Relaxed structures: ZrCoZn

Films of ZrCoZn with (10-10) faces were cut to different thicknesses. Each has the bulk's composition, and bare surfaces. The in-plane lattice was held at the bulk's, and all atoms relaxed.

The (10-10) surface of ZrCoZn (P-62m), 5.9 Å film, relaxed in r2SCAN:
9
Lattice="3.3428 0 0 0 6.8665 0 0 0 17.7583" pbc="T T F"
Zr 0 1.916 6.678
Co 1.671 0.078 6.941
Zn 1.671 4.398 7.315
Zn 1.671 1.633 8.879
Co 0 3.376 8.879
Zr 0 6.239 8.879
Zn 1.671 4.398 10.443
Co 1.671 0.078 10.817
Zr 0 1.916 11.08

The (10-10) surface of ZrCoZn (P-62m), 5.9 Å film, relaxed in PBEsol:
9
Lattice="3.3638 0 0 0 6.7762 0 0 0 17.7583" pbc="T T F"
Zr 0 1.889 6.7
Co 1.682 0.075 6.963
Zn 1.682 4.333 7.323
Zn 1.682 1.623 8.879
Co 0 3.34 8.879
Zr 0 6.159 8.879
Zn 1.682 4.333 10.435
Co 1.682 0.075 10.796
Zr 0 1.889 11.059

The (10-10) surface of ZrCoZn (P-62m), 11.7 Å film, relaxed in r2SCAN:
18
Lattice="3.3428 0 0 0 6.8665 0 0 0 23.6274" pbc="T T F"
Zr 0 1.936 6.725
Co 1.671 0.129 6.918
Zn 1.671 4.507 7.206
Co 0 3.433 8.621
Zr 0 6.269 8.869
Zn 1.671 1.69 9.012
Zn 1.671 4.204 10.292
Co 1.671 6.786 10.829
Zr 0 1.944 11.323
Zr 0 5.377 12.304
Co 1.671 3.353 12.799
Zn 1.671 0.771 13.335
Zn 1.671 5.123 14.616
Zr 0 2.836 14.758
Co 0 0 15.007
Zn 1.671 1.073 16.421
Co 1.671 3.562 16.709
Zr 0 5.369 16.902

The (10-10) surface of ZrCoZn (P-62m), 11.7 Å film, relaxed in PBEsol:
18
Lattice="3.3638 0 0 0 6.7762 0 0 0 23.6274" pbc="T T F"
Zr 0 1.908 6.781
Co 1.682 0.126 6.984
Zn 1.682 4.432 7.247
Co 0 3.398 8.676
Zr 0 6.181 8.901
Zn 1.682 1.671 9.039
Zn 1.682 4.154 10.318
Co 1.682 6.698 10.844
Zr 0 1.924 11.323
Zr 0 5.312 12.304
Co 1.682 3.31 12.783
Zn 1.682 0.766 13.309
Zn 1.682 5.059 14.588
Zr 0 2.793 14.726
Co 0 0.01 14.952
Zn 1.682 1.044 16.38
Co 1.682 3.514 16.643
Zr 0 5.296 16.847

The (10-10) surface of ZrCoZn (P-62m), 17.6 Å film, relaxed in r2SCAN:
27
Lattice="3.3428 0 0 0 6.8665 0 0 0 29.4965" pbc="T T F"
Zr 0 1.975 6.682
Co 1.671 0.171 6.873
Zn 1.671 4.546 7.152
Co 0 3.471 8.573
Zr 0 6.3 8.824
Zn 1.671 1.724 8.964
Zn 1.671 4.244 10.263
Co 1.671 6.807 10.774
Zr 0 1.987 11.261
Zr 0 5.399 12.322
Co 1.671 3.374 12.749
Zn 1.671 0.806 13.223
Zr 0 2.712 14.748
Zn 1.671 5.019 14.748
Co 0 6.791 14.748
Zn 1.671 0.806 16.273
Co 1.671 3.374 16.747
Zr 0 5.399 17.175
Zr 0 1.987 18.235
Co 1.671 6.807 18.723
Zn 1.671 4.244 19.233
Zn 1.671 1.724 20.532
Zr 0 6.3 20.672
Co 0 3.471 20.924
Zn 1.671 4.546 22.344
Co 1.671 0.171 22.623
Zr 0 1.975 22.815

The (10-10) surface of ZrCoZn (P-62m), 17.6 Å film, relaxed in PBEsol:
27
Lattice="3.3638 0 0 0 6.7762 0 0 0 29.4965" pbc="T T F"
Zr 0 1.941 6.774
Co 1.682 0.162 6.978
Zn 1.682 4.467 7.229
Co 0 3.435 8.664
Zr 0 6.209 8.897
Zn 1.682 1.703 9.03
Zn 1.682 4.19 10.324
Co 1.682 6.72 10.828
Zr 0 1.966 11.302
Zr 0 5.331 12.355
Co 1.682 3.335 12.772
Zn 1.682 0.8 13.244
Zr 0 2.679 14.748
Zn 1.682 4.96 14.748
Co 0 6.708 14.748
Zn 1.682 0.8 16.253
Co 1.682 3.335 16.724
Zr 0 5.331 17.141
Zr 0 1.966 18.195
Co 1.682 6.72 18.668
Zn 1.682 4.19 19.173
Zn 1.682 1.703 20.466
Zr 0 6.209 20.6
Co 0 3.435 20.832
Zn 1.682 4.467 22.267
Co 1.682 0.162 22.519
Zr 0 1.941 22.723
